Relaxed structures: Zr5AsPTe4

Biaxial strain was applied to Zr5AsPTe4 in the (0001) plane. Positive strain is tensile. The atoms and the rest of the lattice relaxed, so that the only stress is the imposed one.

Zr5AsPTe4 (R3m), -1% biaxial strain in the (0001) plane, relaxed in PBE+D3(BJ) (VASP):
{"group": "R3m", "cell": {"a": 3.755, "c": 61.449}, "sites": [["As", "3a", 0, 0, 0.7459], ["P", "3a", 0, 0, 0.2539], ["Te", "3a", 0, 0, 0.1364], ["Te", "3a", 0, 0, 0.3566], ["Te", "3a", 0, 0, 0.6414], ["Te", "3a", 0, 0, 0.8653], ["Zr", "3a", 0, 0, 0.0543], ["Zr", "3a", 0, 0, 0.4371], ["Zr", "3a", 0, 0, 0.5009], ["Zr", "3a", 0, 0, 0.5649], ["Zr", "3a", 0, 0, 0.9434]]}

Zr5AsPTe4 (R3m), +1% biaxial strain in the (0001) plane, relaxed in PBE+D3(BJ) (VASP):
{"group": "R3m", "cell": {"a": 3.831, "c": 60.385}, "sites": [["As", "3a", 0, 0, 0.746], ["P", "3a", 0, 0, 0.2538], ["Te", "3a", 0, 0, 0.1363], ["Te", "3a", 0, 0, 0.3569], ["Te", "3a", 0, 0, 0.6412], ["Te", "3a", 0, 0, 0.8652], ["Zr", "3a", 0, 0, 0.0546], ["Zr", "3a", 0, 0, 0.437], ["Zr", "3a", 0, 0, 0.5008], ["Zr", "3a", 0, 0, 0.565], ["Zr", "3a", 0, 0, 0.9432]]}

Zr5AsPTe4 (R3m), +2% biaxial strain in the (0001) plane, relaxed in PBE+D3(BJ) (VASP):
{"group": "R3m", "cell": {"a": 3.869, "c": 59.858}, "sites": [["As", "3a", 0, 0, 0.7461], ["P", "3a", 0, 0, 0.2537], ["Te", "3a", 0, 0, 0.1363], ["Te", "3a", 0, 0, 0.357], ["Te", "3a", 0, 0, 0.6411], ["Te", "3a", 0, 0, 0.8652], ["Zr", "3a", 0, 0, 0.0547], ["Zr", "3a", 0, 0, 0.4369], ["Zr", "3a", 0, 0, 0.5008], ["Zr", "3a", 0, 0, 0.565], ["Zr", "3a", 0, 0, 0.9432]]}

Zr5AsPTe4 (R3m), +2% biaxial strain in the (0001) plane, other dimensions held, relaxed in PBE+D3(BJ) (VASP):
{"group": "R3m", "cell": {"a": 3.869, "c": 60.912}, "sites": [["As", "3a", 0, 0, 0.7469], ["P", "3a", 0, 0, 0.2529], ["Te", "3a", 0, 0, 0.1366], ["Te", "3a", 0, 0, 0.3584], ["Te", "3a", 0, 0, 0.6398], ["Te", "3a", 0, 0, 0.8649], ["Zr", "3a", 0, 0, 0.0557], ["Zr", "3a", 0, 0, 0.4375], ["Zr", "3a", 0, 0, 0.5008], ["Zr", "3a", 0, 0, 0.5644], ["Zr", "3a", 0, 0, 0.9422]]}
